Relaxed structures: Ba3LaTa2O9

In Ba3LaTa2O9, one Ta atom in 6 was replaced by Ti, Nb or Sb. All runs used one cell of 45 atoms, in which the atoms and the lattice relaxed.

Ba3LaTa2O9 (P-3m1), relaxed in r2SCAN:
{"group": "P-3m1", "cell": {"a": 5.975, "c": 7.538}, "sites": [["Ba", "1a", 0, 0, 0], ["Ba", "2d", "1/3", "2/3", 0.313], ["La", "1b", 0, 0, 0.5], ["O", "3e", 0, 0.5, 0], ["O", "6i", 0.1778, 0.3556, 0.6959], ["Ta", "2d", "1/3", "2/3", 0.8424]]}

Ba3LaTa2O9 (P-3m1), relaxed in PBEsol:
{"group": "P-3m1", "cell": {"a": 5.928, "c": 7.536}, "sites": [["Ba", "1a", 0, 0, 0], ["Ba", "2d", "1/3", "2/3", 0.3078], ["La", "1b", 0, 0, 0.5], ["O", "3e", 0, 0.5, 0], ["O", "6i", 0.1764, 0.3527, 0.6968], ["Ta", "2d", "1/3", "2/3", 0.8421]]}

Ba3LaTa2O9 (P-3m1), relaxed in r2SCAN+rVV10:
{"group": "P-3m1", "cell": {"a": 5.959, "c": 7.497}, "sites": [["Ba", "1a", 0, 0, 0], ["Ba", "2d", "1/3", "2/3", 0.3168], ["La", "1b", 0, 0, 0.5], ["O", "3e", 0, 0.5, 0], ["O", "6i", 0.1779, 0.3558, 0.6951], ["Ta", "2d", "1/3", "2/3", 0.8432]]}

Ba3LaTa2O9 (P-3m1), relaxed in HSE12s:
{"group": "P-3m1", "cell": {"a": 5.935, "c": 7.538}, "sites": [["Ba", "1a", 0, 0, 0], ["Ba", "2d", "1/3", "2/3", 0.3082], ["La", "1b", 0, 0, 0.5], ["O", "3e", 0, 0.5, 0], ["O", "6i", 0.1775, 0.3549, 0.6975], ["Ta", "2d", "1/3", "2/3", 0.8416]]}

Ba3LaTa2O9 (P-3m1), relaxed in HSE06:
{"group": "P-3m1", "cell": {"a": 5.956, "c": 7.556}, "sites": [["Ba", "1a", 0, 0, 0], ["Ba", "2d", "1/3", "2/3", 0.3074], ["La", "1b", 0, 0, 0.5], ["O", "3e", 0, 0.5, 0], ["O", "6i", 0.1773, 0.3546, 0.697], ["Ta", "2d", "1/3", "2/3", 0.8413]]}

Ti substituting for Ta in Ba3LaTa2O9 (P-3m1), 1 in 6, relaxed in r2SCAN:
{"group": "R3", "cell": {"a": 10.329, "c": 22.608}, "sites": [["Ba", "3a", 0, 0, 0.1078], ["Ba", "3a", 0, 0, 0.43], ["Ba", "3a", 0, 0, 0.7709], ["Ba", "9b", 0.0046, 0.6667, 0.9994], ["Ba", "9b", 0.0086, 0.3414, 0.8964], ["La", "9b", 0.0007, 0.6682, 0.5005], ["O", "9b", 0.0006, 0.1729, 0.3327], ["O", "9b", 0.0014, 0.8452, 0.8994], ["O", "9b", 0.0046, 0.1677, 0.6677], ["O", "9b", 0.1548, 0.1542, 0.2302], ["O", "9b", 0.1562, 0.335, 0.7692], ["O", "9b", 0.1563, 0.3351, 0.1014], ["O", "9b", 0.1569, 0.3354, 0.434], ["O", "9b", 0.1591, 0.1532, 0.5669], ["O", "9b", 0.1662, 0.0012, 0.0007], ["Ta", "3a", 0, 0, 0.6142], ["Ta", "3a", 0, 0, 0.9479], ["Ta", "9b", 0.0002, 0.3337, 0.7192], ["Ti", "3a", 0, 0, 0.2759]]}

Ti substituting for Ta in Ba3LaTa2O9 (P-3m1), 1 in 6, relaxed in PBEsol:
{"group": "R3", "cell": {"a": 10.246, "c": 22.601}, "sites": [["Ba", "3a", 0, 0, 0.1024], ["Ba", "3a", 0, 0, 0.4398], ["Ba", "3a", 0, 0, 0.7612], ["Ba", "9b", 0.0001, 0.6711, 0.666], ["Ba", "9b", 0.0109, 0.3431, 0.2315], ["La", "9b", 0.0009, 0.6687, 0.8339], ["O", "9b", 0.0006, 0.1718, 0.6655], ["O", "9b", 0.0026, 0.8441, 0.2331], ["O", "9b", 0.0062, 0.1684, 0.0012], ["O", "9b", 0.1555, 0.1547, 0.5638], ["O", "9b", 0.1567, 0.3357, 0.103], ["O", "9b", 0.1586, 0.3357, 0.4341], ["O", "9b", 0.1591, 0.3353, 0.7665], ["O", "9b", 0.1626, 0.1531, 0.9008], ["O", "9b", 0.1665, 0.0018, 0.3341], ["Ta", "3a", 0, 0, 0.2812], ["Ta", "3a", 0, 0, 0.9475], ["Ta", "9b", 0.0001, 0.333, 0.386], ["Ti", "3a", 0, 0, 0.6093]]}

Ti substituting for Ta in Ba3LaTa2O9 (P-3m1), 1 in 6, relaxed in r2SCAN+rVV10:
{"group": "R3", "cell": {"a": 10.301, "c": 22.481}, "sites": [["Ba", "3a", 0, 0, 0.1055], ["Ba", "3a", 0, 0, 0.4422], ["Ba", "3a", 0, 0, 0.7651], ["Ba", "9b", 0.0047, 0.6667, 0.3327], ["Ba", "9b", 0.0081, 0.341, 0.2285], ["La", "9b", 0.0005, 0.6678, 0.8338], ["O", "9b", 0.0004, 0.1719, 0.666], ["O", "9b", 0.0017, 0.8454, 0.2324], ["O", "9b", 0.0038, 0.1674, 0.0009], ["O", "9b", 0.1546, 0.1541, 0.5636], ["O", "9b", 0.1556, 0.3345, 0.1027], ["O", "9b", 0.156, 0.3346, 0.435], ["O", "9b", 0.1566, 0.3348, 0.7677], ["O", "9b", 0.1587, 0.1535, 0.8999], ["O", "9b", 0.1664, 0.0014, 0.334], ["Ta", "3a", 0, 0, 0.2815], ["Ta", "3a", 0, 0, 0.9477], ["Ta", "9b", 0.0004, 0.3335, 0.3856], ["Ti", "3a", 0, 0, 0.6099]]}

Ti substituting for Ta in Ba3LaTa2O9 (P-3m1), 1 in 6, relaxed in HSE06:
{"group": "R3", "cell": {"a": 10.291, "c": 22.687}, "sites": [["Ba", "3a", 0, 0, 0.1052], ["Ba", "3a", 0, 0, 0.428], ["Ba", "3a", 0, 0, 0.7689], ["Ba", "9b", 0.0046, 0.6667, 0.9994], ["Ba", "9b", 0.0085, 0.3412, 0.8985], ["La", "9b", 0.0005, 0.6682, 0.5005], ["O", "9b", 0.001, 0.173, 0.3327], ["O", "9b", 0.0014, 0.8445, 0.8997], ["O", "9b", 0.0049, 0.1679, 0.6677], ["O", "9b", 0.1547, 0.1538, 0.2309], ["O", "9b", 0.157, 0.3353, 0.101], ["O", "9b", 0.1572, 0.3357, 0.7687], ["O", "9b", 0.1575, 0.3357, 0.4338], ["O", "9b", 0.1601, 0.1534, 0.5673], ["O", "9b", 0.1659, 0.0008, 0.0006], ["Ta", "3a", 0, 0, 0.614], ["Ta", "3a", 0, 0, 0.9475], ["Ta", "9b", 0.0003, 0.3336, 0.7196], ["Ti", "3a", 0, 0, 0.2749]]}

Nb substituting for Ta in Ba3LaTa2O9 (P-3m1), 1 in 6, relaxed in r2SCAN:
{"group": "R3", "cell": {"a": 10.356, "c": 22.612}, "sites": [["Ba", "3a", 0, 0, 0.1039], ["Ba", "3a", 0, 0, 0.4406], ["Ba", "3a", 0, 0, 0.7672], ["Ba", "9b", 0, 0.6673, 0.6664], ["Ba", "9b", 0.0048, 0.3378, 0.2291], ["La", "9b", 0.0002, 0.6655, 0.5], ["Nb", "3a", 0, 0, 0.6133], ["O", "9b", 0.0008, 0.845, 0.2328], ["O", "9b", 0.0036, 0.1674, 0.0004], ["O", "9b", 0.1554, 0.3336, 0.1025], ["O", "9b", 0.1557, 0.3341, 0.4347], ["O", "9b", 0.1564, 0.3348, 0.7672], ["O", "9b", 0.1567, 0.1567, 0.5635], ["O", "9b", 0.157, 0.1541, 0.8994], ["O", "9b", 0.1618, 0.495, 0.333], ["O", "9b", 0.1666, 0.002, 0.334], ["Ta", "3a", 0, 0, 0.2812], ["Ta", "3a", 0, 0, 0.9474], ["Ta", "9b", 0, 0.3329, 0.3859]]}

Nb substituting for Ta in Ba3LaTa2O9 (P-3m1), 1 in 6, relaxed in PBEsol:
{"group": "R3", "cell": {"a": 10.272, "c": 22.607}, "sites": [["Ba", "3a", 0, 0, 0.1057], ["Ba", "3a", 0, 0, 0.4318], ["Ba", "3a", 0, 0, 0.7688], ["Ba", "9b", 0, 0.6671, 0.3331], ["Ba", "9b", 0.0058, 0.3385, 0.8976], ["La", "9b", 0.0004, 0.6653, 0.1667], ["Nb", "3a", 0, 0, 0.2798], ["O", "9b", 0.0001, 0.1707, 0.3326], ["O", "9b", 0.001, 0.8434, 0.8998], ["O", "9b", 0.0048, 0.1681, 0.6672], ["O", "9b", 0.1565, 0.3344, 0.7692], ["O", "9b", 0.1575, 0.1571, 0.2304], ["O", "9b", 0.1579, 0.335, 0.1009], ["O", "9b", 0.1586, 0.3351, 0.4332], ["O", "9b", 0.1598, 0.1546, 0.5665], ["O", "9b", 0.1666, 0.0018, 0.0007], ["Ta", "3a", 0, 0, 0.614], ["Ta", "3a", 0, 0, 0.9477], ["Ta", "9b", 0, 0.3327, 0.0527]]}

Nb substituting for Ta in Ba3LaTa2O9 (P-3m1), 1 in 6, relaxed in r2SCAN+rVV10:
{"group": "R3", "cell": {"a": 10.329, "c": 22.49}, "sites": [["Ba", "3a", 0, 0, 0.1052], ["Ba", "3a", 0, 0, 0.4415], ["Ba", "3a", 0, 0, 0.769], ["Ba", "9b", 0, 0.6676, 0.6664], ["Ba", "9b", 0.0043, 0.3373, 0.2279], ["La", "9b", 0.0002, 0.6656, 0.5], ["Nb", "3a", 0, 0, 0.6137], ["O", "9b", 0.0002, 0.4886, 0.7693], ["O", "9b", 0.0002, 0.8436, 0.5634], ["O", "9b", 0.0012, 0.8453, 0.2324], ["O", "9b", 0.0031, 0.1672, 0.0004], ["O", "9b", 0.1555, 0.3337, 0.4349], ["O", "9b", 0.156, 0.3342, 0.7675], ["O", "9b", 0.1567, 0.1542, 0.8991], ["O", "9b", 0.1623, 0.4953, 0.333], ["O", "9b", 0.1668, 0.0022, 0.3339], ["Ta", "3a", 0, 0, 0.2814], ["Ta", "3a", 0, 0, 0.9476], ["Ta", "9b", 0.0005, 0.3338, 0.0523]]}

Nb substituting for Ta in Ba3LaTa2O9 (P-3m1), 1 in 6, relaxed in HSE06:
{"group": "R3", "cell": {"a": 10.348, "c": 22.598}, "sites": [["Ba", "3a", 0, 0, 0.1035], ["Ba", "3a", 0, 0, 0.4417], ["Ba", "3a", 0, 0, 0.7565], ["Ba", "9b", 0.0001, 0.6652, 0.6663], ["Ba", "9b", 0.0073, 0.3387, 0.2305], ["La", "9b", 0.0011, 0.6701, 0.8335], ["Nb", "3a", 0, 0, 0.6125], ["O", "9b", 0.0003, 0.8417, 0.5634], ["O", "9b", 0.0015, 0.4904, 0.1003], ["O", "9b", 0.0019, 0.8456, 0.2329], ["O", "9b", 0.0075, 0.1679, 0.0017], ["O", "9b", 0.155, 0.3338, 0.1039], ["O", "9b", 0.1562, 0.4892, 0.3316], ["O", "9b", 0.1572, 0.3355, 0.7663], ["O", "9b", 0.1592, 0.1539, 0.9015], ["O", "9b", 0.1675, 0.0058, 0.3341], ["Ta", "3a", 0, 0, 0.2809], ["Ta", "3a", 0, 0, 0.9475], ["Ta", "9b", 0.0013, 0.334, 0.053]]}

Sb substituting for Ta in Ba3LaTa2O9 (P-3m1), 1 in 6, relaxed in r2SCAN:
{"group": "R3", "cell": {"a": 10.526, "c": 22.237}, "sites": [["Ba", "3a", 0, 0, 0.1093], ["Ba", "3a", 0, 0, 0.4442], ["Ba", "3a", 0, 0, 0.775], ["Ba", "9b", 0.0036, 0.668, 0.9998], ["Ba", "9b", 0.0079, 0.341, 0.5584], ["La", "9b", 0.0049, 0.6684, 0.1674], ["O", "9b", 0.0324, 0.2368, 0.3239], ["O", "9b", 0.0388, 0.1731, 0.6723], ["O", "9b", 0.1571, 0.1513, 0.8985], ["O", "9b", 0.1595, 0.3531, 0.4376], ["O", "9b", 0.1601, 0, 0.0024], ["O", "9b", 0.164, 0.1432, 0.2259], ["O", "9b", 0.1646, 0.1385, 0.5662], ["O", "9b", 0.1658, 0.3586, 0.0982], ["O", "9b", 0.1711, 0.3542, 0.7714], ["Sb", "3a", 0, 0, 0.2782], ["Ta", "3a", 0, 0, 0.6177], ["Ta", "3a", 0, 0, 0.9494], ["Ta", "9b", 0.0021, 0.3423, 0.3867]]}

Sb substituting for Ta in Ba3LaTa2O9 (P-3m1), 1 in 6, relaxed in PBEsol:
{"group": "R3", "cell": {"a": 10.456, "c": 22.076}, "sites": [["Ba", "3a", 0, 0, 0.1082], ["Ba", "3a", 0, 0, 0.4431], ["Ba", "3a", 0, 0, 0.7827], ["Ba", "9b", 0, 0.3243, 0.2258], ["Ba", "9b", 0.0036, 0.6692, 0.3332], ["La", "9b", 0.0047, 0.6693, 0.5008], ["O", "9b", 0.0058, 0.1642, 0.335], ["O", "9b", 0.0392, 0.2391, 0.6568], ["O", "9b", 0.0421, 0.1747, 0.0054], ["O", "9b", 0.1599, 0.1501, 0.2313], ["O", "9b", 0.1624, 0.359, 0.772], ["O", "9b", 0.1668, 0.1362, 0.8986], ["O", "9b", 0.1682, 0.1403, 0.5592], ["O", "9b", 0.1701, 0.365, 0.4311], ["O", "9b", 0.1755, 0.3607, 0.1035], ["Sb", "3a", 0, 0, 0.6132], ["Ta", "3a", 0, 0, 0.2826], ["Ta", "3a", 0, 0, 0.9511], ["Ta", "9b", 0.0026, 0.3416, 0.7201]]}

Sb substituting for Ta in Ba3LaTa2O9 (P-3m1), 1 in 6, relaxed in r2SCAN+rVV10:
{"group": "R3", "cell": {"a": 10.49, "c": 22.113}, "sites": [["Ba", "3a", 0, 0, 0.1097], ["Ba", "3a", 0, 0, 0.4436], ["Ba", "3a", 0, 0, 0.7778], ["Ba", "9b", 0.0008, 0.3258, 0.2237], ["Ba", "9b", 0.005, 0.6688, 0.333], ["La", "9b", 0.0058, 0.6691, 0.5007], ["O", "9b", 0.0325, 0.2367, 0.6565], ["O", "9b", 0.0403, 0.1738, 0.0061], ["O", "9b", 0.1574, 0.1512, 0.2314], ["O", "9b", 0.1604, 0.0002, 0.3357], ["O", "9b", 0.1606, 0.3536, 0.7707], ["O", "9b", 0.1639, 0.1432, 0.5597], ["O", "9b", 0.1656, 0.1374, 0.8998], ["O", "9b", 0.1667, 0.3601, 0.4314], ["O", "9b", 0.1707, 0.3559, 0.1058], ["Sb", "3a", 0, 0, 0.6127], ["Ta", "3a", 0, 0, 0.2827], ["Ta", "3a", 0, 0, 0.9514], ["Ta", "9b", 0.0025, 0.3429, 0.7196]]}

Sb substituting for Ta in Ba3LaTa2O9 (P-3m1), 1 in 6, relaxed in HSE12s:
{"group": "R3", "cell": {"a": 10.433, "c": 22.447}, "sites": [["Ba", "3a", 0, 0, 0.1075], ["Ba", "3a", 0, 0, 0.42], ["Ba", "3a", 0, 0, 0.774], ["Ba", "9b", 0.0008, 0.6658, 0.6663], ["Ba", "9b", 0.0009, 0.3256, 0.8954], ["La", "9b", 0.0096, 0.6674, 0.1669], ["O", "9b", 0.0309, 0.2324, 0.3273], ["O", "9b", 0.0375, 0.1729, 0.6738], ["O", "9b", 0.1581, 0.1525, 0.8995], ["O", "9b", 0.1585, 0.3547, 0.4383], ["O", "9b", 0.1613, 0.0014, 0.0019], ["O", "9b", 0.1653, 0.3563, 0.0977], ["O", "9b", 0.1656, 0.1426, 0.2232], ["O", "9b", 0.1686, 0.1411, 0.5713], ["O", "9b", 0.1749, 0.3551, 0.7706], ["Sb", "3a", 0, 0, 0.2723], ["Ta", "3a", 0, 0, 0.6182], ["Ta", "3a", 0, 0, 0.9488], ["Ta", "9b", 0.0022, 0.3448, 0.3877]]}

Sb substituting for Ta in Ba3LaTa2O9 (P-3m1), 1 in 6, relaxed in HSE06:
{"group": "R3", "cell": {"a": 10.463, "c": 22.564}, "sites": [["Ba", "3a", 0, 0, 0.1066], ["Ba", "3a", 0, 0, 0.4404], ["Ba", "3a", 0, 0, 0.7525], ["Ba", "9b", 0.0024, 0.6672, 0.9997], ["Ba", "9b", 0.0083, 0.3411, 0.8967], ["La", "9b", 0.009, 0.6671, 0.5002], ["O", "9b", 0.0005, 0.1612, 0.335], ["O", "9b", 0.0323, 0.2315, 0.6615], ["O", "9b", 0.0364, 0.1728, 0.0067], ["O", "9b", 0.1587, 0.3561, 0.7723], ["O", "9b", 0.1588, 0.1521, 0.2329], ["O", "9b", 0.1656, 0.3567, 0.4314], ["O", "9b", 0.1673, 0.1417, 0.5559], ["O", "9b", 0.1686, 0.142, 0.9044], ["O", "9b", 0.1765, 0.3552, 0.1027], ["Sb", "3a", 0, 0, 0.605], ["Ta", "3a", 0, 0, 0.282], ["Ta", "3a", 0, 0, 0.9513], ["Ta", "9b", 0.0022, 0.3442, 0.7215]]}
